Orthorhombic Ca5TiMn4O15 from first principles

The starting structure is that of Pb5HfTi4O15 (Pmm2), with Ti replaced by Mn, Pb replaced by Ca, and Hf replaced by Ti.

Method
VASP relaxed the atoms and the lattice in PBE+U, with PBE PAW potentials (O, Ca_pv, Ti_pv, Mn_pv), a 520 eV cutoff, Gaussian smearing of 0.05 eV, U = 3.9 eV on Mn d and 6×1×6 k-points along the computed cell's own vectors. r2SCAN was run once at that geometry, with no U, from the same starting spins. The spins are collinear and spin–orbit coupling is left out, so no moment has an orbital part. An atom's moment is the part within a sphere round it, so the atoms' moments needn't add up to the cell's. In a test, such moments on V to Ni lay typically 0.2 to 0.4 μB from measured ordered moments. In a test, a search of spin orders like the one below ended with antiparallel spins for three in four known antiferromagnets, and with parallel ones for seven in eight ferromagnets.

Computing times, on virtual CPUs of a shared server
Method | k-points | Work | Runs | Total CPU time
PBE+U (VASP) | 6×1×6 | 1 cell of 25 atoms, relaxed | 6 | 3.3 h
r2SCAN (VASP) | 6×1×6 | 1 cell of 25 atoms, fixed geometry | 1 | 85 min
A total includes any relaxation, mostly from another method's geometry, and further runs for band edges, spin states, other properties or references, whose cells and meshes can differ.

In a metal, r2SCAN tends to overstate moments. The PBE+U formation energy is against the pure elements, each relaxed by the same method but with no U on Mn. It includes the fitted corrections of Wang et al. (2021) that the Materials Project uses: −0.687 eV for each O and −1.668 eV for each Mn. In a test on known compounds, such values lay typically 0.05 eV per atom from measured enthalpies, and over 0.18 in one case of ten. It doesn't show whether the crystal is stable against other compounds.

Structure
The crystal is orthorhombic, Pmm2 (No. 25), with a = 3.778 Å, b = 18.922 Å, c = 3.952 Å. These and the sites are of the conventional cell, and the computed one has 25 atoms.

Element | Site | Position | Spin moment in PBE+U (μB) | Spin moment in r2SCAN (μB)
O | 1c | 1/2, 0, 0.0831 | 0.00 | 0.00
O | 2h | 1/2, 0.2015, 0.0877 | −0.03 | 0.05
O | 2h | 1/2, 0.4007, 0.0871 | −0.03 | 0.05
O | 1a | 0, 0, 0.6141 | 0.00 | 0.01
O | 2g | 0, 0.2022, 0.6074 | −0.04 | 0.02
O | 2g | 0, 0.4009, 0.6033 | −0.04 | 0.03
O | 2h | 1/2, 0.1032, 0.5890 | −0.02 | 0.02
O | 2h | 1/2, 0.3016, 0.6038 | −0.03 | 0.04
O | 1d | 1/2, 1/2, 0.6051 | −0.03 | 0.03
Ca | 2g | 0, 0.1041, 0.0061 | 0.01 | 0.01
Ca | 2g | 0, 0.3021, 0.0107 | 0.02 | 0.02
Ca | 1b | 0, 1/2, 0.0100 | 0.02 | 0.02
Ti | 1c | 1/2, 0, 0.5418 | 0.00 | 0.00
Mn | 2h | 1/2, 0.2021, 0.5479 | 3.02 | 2.77
Mn | 2h | 1/2, 0.4007, 0.5448 | 3.03 | 2.78

Results
Property | Method and value
Net spin moment of the 25-atom cell | PBE+U gives 12.03 μB, r2SCAN gives 12.00 μB
Formation energy | PBE+U gives −2.650 eV/atom
Volume | PBE+U gives 11.30 Å³ per atom

In PBE+U the state given has parallel spins, and no gap or one of under 0.1 eV. Its spins started with sizes of 0.6 μB on Ti and 5 μB on Mn. The crystal was first relaxed from a start with parallel spins, and two other patterns of signs were then tried at that geometry. The first state is the one given. The nearest other had antiparallel spins that don't cancel, with a net moment of 6.01 μB for this cell, and lay within 1 meV per atom of Mn of it, above or below. So small a difference leaves the true order open. The relaxation kept the symmetry of the atoms and their starting spins. Any distortions of under 0.02 Å were then averaged out.